Computed properties of PtRh2Ni3Al6 (Pmm2)

PtRh2Ni3Al6 was built from RuRh2Ni3Al6 (Pmm2; itself made from RhAl by substitution) by replacing Ru by Pt.

Method
We optimised the atoms and lattice with plane-wave PBEsol in VASP, keeping the symmetry. For comparison we relaxed it with the machine-learned potential SevenNet-0.

Computing times, on virtual CPUs of a shared server
Method | k-points | One run
PBEsol (VASP) | 11×6×4 | not given
r2SCAN (GPAW) | 11×6×4 | 19 min on 8 CPUs
SevenNet-0 | n/a | under 1 s on 1 CPU
One run is the wall time to compute the 12-atom cell from scratch, at fixed geometry with those k-points, plus any analysis of its bands, orbitals and charges, which differs between methods.

The density of states is a broadened average over interpolated bands, and can be 20% or more from the value at the Fermi level itself. The properties listed below are for a state with no moment on Ni.

Properties
Formation energy (eV/atom): PBEsol gives −0.836, SevenNet-0 gives −0.849
Volume per atom (Å³): PBEsol gives 12.71, SevenNet-0 gives 13.11
Bulk modulus (GPa): SevenNet-0 gives 162
Density of states within 0.4 eV of E_F (states/eV per atom): PBEsol gives 0.45

It has no band gap in PBEsol.

Stability
At 0 K, SevenNet-0 finds it unstable, with imaginary vibration in a supercell of 24 atoms (down to 46i cm⁻¹).

Structure
data_PtRh2Ni3Al6
_symmetry_space_group_name_H-M 'Pmm2'
_symmetry_Int_Tables_number 25
_cell_length_a 2.888
_cell_length_b 5.84
_cell_length_c 9.042
_cell_angle_alpha 90
_cell_angle_beta 90
_cell_angle_gamma 90
loop_
_atom_site_label
_atom_site_fract_x
_atom_site_fract_y
_atom_site_fract_z
Al1 0 0.2483 0.9961
Al2 0 0.2553 0.6669
Al3 0 0.2283 0.3373
Ni1 0.5 0.5 0.8333
Ni2 0.5 0 0.5105
Ni3 0.5 0 0.1584
Pt1 0.5 0.5 0.1713
Rh1 0.5 0 0.8301
Rh2 0.5 0.5 0.4958